Hexagonal KMnAs3O9 from first principles

The starting structure is that of KCaP3O9 (P-6c2), with Ca replaced by Mn, and P replaced by As.

VASP relaxed the atoms and the lattice in PBE+U, with PBE PAW potentials (O, K_sv, Mn_pv, As), a 520 eV cutoff, Gaussian smearing of 0.05 eV, U = 3.9 eV on Mn d and 4×4×2 k-points along the computed cell's own vectors. r2SCAN was run once at that geometry, with no U, from the same starting spins. The spins are collinear and spin–orbit coupling is left out, so no moment has an orbital part. An atom's moment is the part within a sphere round it, so the atoms' moments needn't add up to the cell's. In a test, such moments on V to Ni lay typically 0.2 to 0.4 μB from measured ordered moments. In a test, a search of spin orders like the one below ended with antiparallel spins for three in four known antiferromagnets, and with parallel ones for seven in eight ferromagnets.

Computing times, on virtual CPUs of a shared server
Method | k-points | Work | Runs | Total CPU time
PBE+U (VASP) | 4×4×2 | 1 cell of 28 atoms, relaxed | 5 | 70 min
r2SCAN (VASP) | 4×4×2 | 1 cell of 28 atoms, fixed geometry | 1 | 37 min
A total includes any relaxation, mostly from another method's geometry, and further runs for band edges, spin states, other properties or references, whose cells and meshes can differ.

The PBE+U formation energy is against the pure elements, each relaxed by the same method but with no U on Mn. It includes the fitted corrections of Wang et al. (2021) that the Materials Project uses: −0.687 eV for each O and −1.668 eV for each Mn. In a test on known compounds, such values lay typically 0.05 eV per atom from measured enthalpies, and over 0.18 in one case of ten. It doesn't show whether the crystal is stable against other compounds.

Property | Method and value
Net spin moment of the 28-atom cell | PBE+U gives 0.00 μB, r2SCAN gives 0.00 μB
Formation energy | PBE+U gives −1.842 eV/atom
Volume | PBE+U gives 16.59 Å³ per atom

In PBE+U the state given has antiparallel spins that cancel, and a gap at the computed k-points. Its spins started with sizes of 5 μB on Mn. The crystal was first relaxed from a start with parallel spins, and one other pattern of signs was then tried at that geometry. That lay 9 meV per atom of Mn below the first state, so it was relaxed in its turn and is the one given. The first had parallel spins, with a net moment of 10.00 μB for this cell. So small a difference leaves the true order open. The relaxation kept the symmetry of the atoms and their starting spins. Any distortions of under 0.02 Å were then averaged out.

The crystal is hexagonal (P-6c2). Its 28-atom cell in POSCAR format:
KMnAs3O9
1.0
7.1143 0 0
-3.5572 6.1612 0
0 0 10.6001
O K Mn As
18 2 2 6
Direct
0.0707 0.4162 0.3862
0.5838 0.9293 0.6138
0.5838 0.6545 0.3862
0.3455 0.9293 0.3862
0.5838 0.6545 0.1138
0.3455 0.9293 0.1138
0.0707 0.4162 0.1138
0.3455 0.4162 0.8862
0.0707 0.6545 0.8862
0.0707 0.6545 0.6138
0.7964 0.7455 0.75
0.9491 0.2036 0.75
0.2545 0.0509 0.75
0.2545 0.2036 0.25
0.9491 0.7455 0.25
0.7964 0.0509 0.25
0.5838 0.9293 0.8862
0.3455 0.4162 0.6138
0.6667 0.3333 0.5
0.6667 0.3333 0
0.3333 0.6667 0.5
0.3333 0.6667 0
0.7084 0.7675 0.25
0.2325 0.9409 0.25
0.0591 0.2916 0.25
0.0591 0.7675 0.75
0.2325 0.2916 0.75
0.7084 0.9409 0.75

Spin moments in μB, in the same order of atoms:
PBE+U: 0.00 0.00 0.00 0.00 0.00 0.00 0.00 0.00 0.00 0.00 0.00 0.00 0.00 0.00 0.00 0.00 0.00 0.00 0.00 0.00 4.62 −4.62 0.00 0.00 0.00 0.00 0.00 0.00
r2SCAN: 0.01 0.01 0.01 0.01 −0.01 −0.01 −0.01 −0.01 −0.01 0.01 0.00 0.00 0.00 0.00 0.00 0.00 −0.01 0.01 0.00 0.00 4.54 −4.54 0.00 0.00 0.00 0.00 0.00 0.00